Relaxed structures: GeC3O8

In GeC3O8, one C atom in 6 (site 2 of 2) was replaced by B, Ga or Sb. All runs used one cell of 24 atoms, in which the atoms and the lattice relaxed.

B substituting for C (site 2 of 2) in GeC3O8 (C2), 1 in 6, spin-polarized, relaxed in PBEsol (VASP):
{"group": "C2", "cell": {"a": 13.566, "b": 5.982, "c": 6.016, "beta": 116.26}, "sites": [["B", "2a", 0, 0.6844, 0], ["C", "2b", 0, 0.1857, 0.5], ["C", "4c", 0.1105, 0.4993, 0.7868], ["C", "4c", 0.1117, 0.0034, 0.2962], ["Ge", "4c", 0.2493, 0.8025, 0.7528], ["O", "4c", 0.0175, 0.0351, 0.3361], ["O", "4c", 0.0262, 0.5233, 0.8441], ["O", "4c", 0.0958, 0.302, 0.633], ["O", "4c", 0.0972, 0.8099, 0.1621], ["O", "4c", 0.1186, 0.6795, 0.6527], ["O", "4c", 0.1198, 0.1829, 0.1596], ["O", "4c", 0.2126, 0.9984, 0.5066], ["O", "4c", 0.2157, 0.4786, 0.9842]]}

Ga substituting for C (site 2 of 2) in GeC3O8 (C2), 1 in 6, spin-polarized, relaxed in PBEsol (VASP):
{"group": "C2", "cell": {"a": 13.798, "b": 6.349, "c": 6.319, "beta": 117.13}, "sites": [["C", "2b", 0, 0.803, 0.5], ["C", "4c", 0.1174, 0.5219, 0.4494], ["C", "4c", 0.1217, 0.9778, 0.9055], ["Ga", "2a", 0, 0.3043, 0], ["Ge", "4c", 0.2472, 0.1967, 0.734], ["O", "4c", 0.0165, 0.9426, 0.6914], ["O", "4c", 0.0401, 0.5072, 0.2299], ["O", "4c", 0.0956, 0.6937, 0.573], ["O", "4c", 0.1138, 0.1623, 0.9993], ["O", "4c", 0.1261, 0.342, 0.5857], ["O", "4c", 0.1299, 0.8095, 0.0533], ["O", "4c", 0.2106, 0.9797, 0.8613], ["O", "4c", 0.2228, 0.5628, 0.476]]}

Sb substituting for C (site 2 of 2) in GeC3O8 (C2), 1 in 6, spin-polarized, relaxed in PBEsol (VASP):
{"group": "C2", "cell": {"a": 14.174, "b": 6.201, "c": 6.475, "beta": 115.44}, "sites": [["C", "2b", 0, 0.2035, 0.5], ["C", "4c", 0.1167, 0.4725, 0.7956], ["C", "4c", 0.1289, 0.0253, 0.3737], ["Ge", "4c", 0.2452, 0.7982, 0.7677], ["O", "4c", 0.0239, 0.0652, 0.353], ["O", "4c", 0.0444, 0.4761, 0.8784], ["O", "4c", 0.0906, 0.3208, 0.615], ["O", "4c", 0.1239, 0.6742, 0.7073], ["O", "4c", 0.1287, 0.8193, 0.2935], ["O", "4c", 0.1426, 0.1814, 0.2339], ["O", "4c", 0.2078, 0.0321, 0.591], ["O", "4c", 0.2175, 0.4173, 0.9584], ["Sb", "2a", 0, 0.7318, 0]]}
